Crystal record: Zn4S2SeTe (P1)

This crystal was modelled from Zn4S2SeTe (Cm; itself made from ZnS by substitution) by rearranging the S and Se atoms into a pattern of space group P1.

We optimised the atoms and lattice with plane-wave PBE in VASP. We then ran the hybrid HSE03 (VASP) on the result. For comparison we relaxed it with the machine-learned potential PET-OMat-S.

Computing times, on virtual CPUs of a shared server
Method | k-points | One run
PBE (VASP) | 4×4×4 | 3.1 min on 8 CPUs
r2SCAN (VASP) | 4×4×4 | 10 min on 16 CPUs
HSE03 (VASP) | 2×2×2 | 6.4 min on 12 CPUs
PET-OMat-S | n/a | under 1 s on 1 CPU
One run is the wall time to compute the 16-atom cell from scratch, at fixed geometry with those k-points, plus any analysis of its bands, orbitals and charges, which differs between methods.

Spin-orbit coupling is left out of the properties listed below, though the crystal holds Te. The formation energy's elemental references include the S8 molecule.

Property | Method and value
Band gap (eV) | PBE gives 0.79, HSE03 gives 1.59
Formation energy (eV/atom) | PBE gives −0.654, PET-OMat-S gives −0.666
Volume per atom (Å³) | PBE gives 23.20, PET-OMat-S gives 23.24
Bulk modulus (GPa) | PET-OMat-S gives 57

In PBE the gap is direct in this ordered cell; the conduction edge is mainly Zn s and S s. The force field Stillinger-Weber disagrees on the bulk modulus, giving 85 GPa.

At 0 K, PET-OMat-S finds no imaginary vibration in a supercell of 32 atoms. In PBE another ordering, of space group P1, lies 6 meV/atom lower.

Triclinic, P1 (No. 1), with a = 6.986 Å, b = 8.066 Å, c = 8.067 Å, α = 60.1°, β = 89.9°, γ = 73.1°
S (0.624, 0.126, 0.934), (0.116, 0.632, 0.188), (0.119, 0.129, 0.691), (0.132, 0.618, 0.687)
Se (0.628, 0.623, 0.440), (0.129, 0.121, 0.184)
Zn (0.989, 0.000, 0.993), (0.005, 0.497, 0.501), (0.027, 0.501, 0.000), (0.031, 0.985, 0.515), (0.475, 0.517, 0.253), (0.476, 0.019, 0.759), (0.491, 0.486, 0.747), (0.504, 0.998, 0.232)
Te (0.626, 0.626, 0.937), (0.629, 0.123, 0.440)